Relaxed structures: SnGeSi12

In SnGeSi12, every Si atom was replaced by C or Pb. Each began in the structure of SnGeSi12, and the atoms and the lattice relaxed within its symmetry.

SnGeSi12 (R3m), relaxed in AM05 (SIESTA):
{"group": "R3m", "cell": {"a": 3.923, "c": 67.471}, "sites": [["Ge", "3a", 0, 0, 0.7863], ["Si", "3a", 0, 0, 0.0375], ["Si", "3a", 0, 0, 0.0726], ["Si", "3a", 0, 0, 0.1779], ["Si", "3a", 0, 0, 0.213], ["Si", "3a", 0, 0, 0.3249], ["Si", "3a", 0, 0, 0.3596], ["Si", "3a", 0, 0, 0.4651], ["Si", "3a", 0, 0, 0.5], ["Si", "3a", 0, 0, 0.6037], ["Si", "3a", 0, 0, 0.7505], ["Si", "3a", 0, 0, 0.8908], ["Si", "3a", 0, 0, 0.9259], ["Sn", "3a", 0, 0, 0.6422]]}

SnGeC12 (R3m), unstable to distortion according to a learned potential, relaxed in AM05 (SIESTA):
{"group": "R3m", "cell": {"a": 2.688, "c": 52.589}, "sites": [["C", "3a", 0, 0, 0.0451], ["C", "3a", 0, 0, 0.0747], ["C", "3a", 0, 0, 0.1785], ["C", "3a", 0, 0, 0.2079], ["C", "3a", 0, 0, 0.3398], ["C", "3a", 0, 0, 0.3685], ["C", "3a", 0, 0, 0.4733], ["C", "3a", 0, 0, 0.502], ["C", "3a", 0, 0, 0.5894], ["C", "3a", 0, 0, 0.7507], ["C", "3a", 0, 0, 0.8841], ["C", "3a", 0, 0, 0.9138], ["Ge", "3a", 0, 0, 0.7887], ["Sn", "3a", 0, 0, 0.6335]]}

SnGePb12 (R3m), unstable to distortion according to a learned potential, relaxed in AM05 (SIESTA):
{"group": "R3m", "cell": {"a": 4.855, "c": 83.571}, "sites": [["Ge", "3a", 0, 0, 0.7859], ["Pb", "3a", 0, 0, 0.037], ["Pb", "3a", 0, 0, 0.073], ["Pb", "3a", 0, 0, 0.1771], ["Pb", "3a", 0, 0, 0.2132], ["Pb", "3a", 0, 0, 0.3214], ["Pb", "3a", 0, 0, 0.3576], ["Pb", "3a", 0, 0, 0.4613], ["Pb", "3a", 0, 0, 0.4977], ["Pb", "3a", 0, 0, 0.6082], ["Pb", "3a", 0, 0, 0.7529], ["Pb", "3a", 0, 0, 0.8927], ["Pb", "3a", 0, 0, 0.9287], ["Sn", "3a", 0, 0, 0.6434]]}
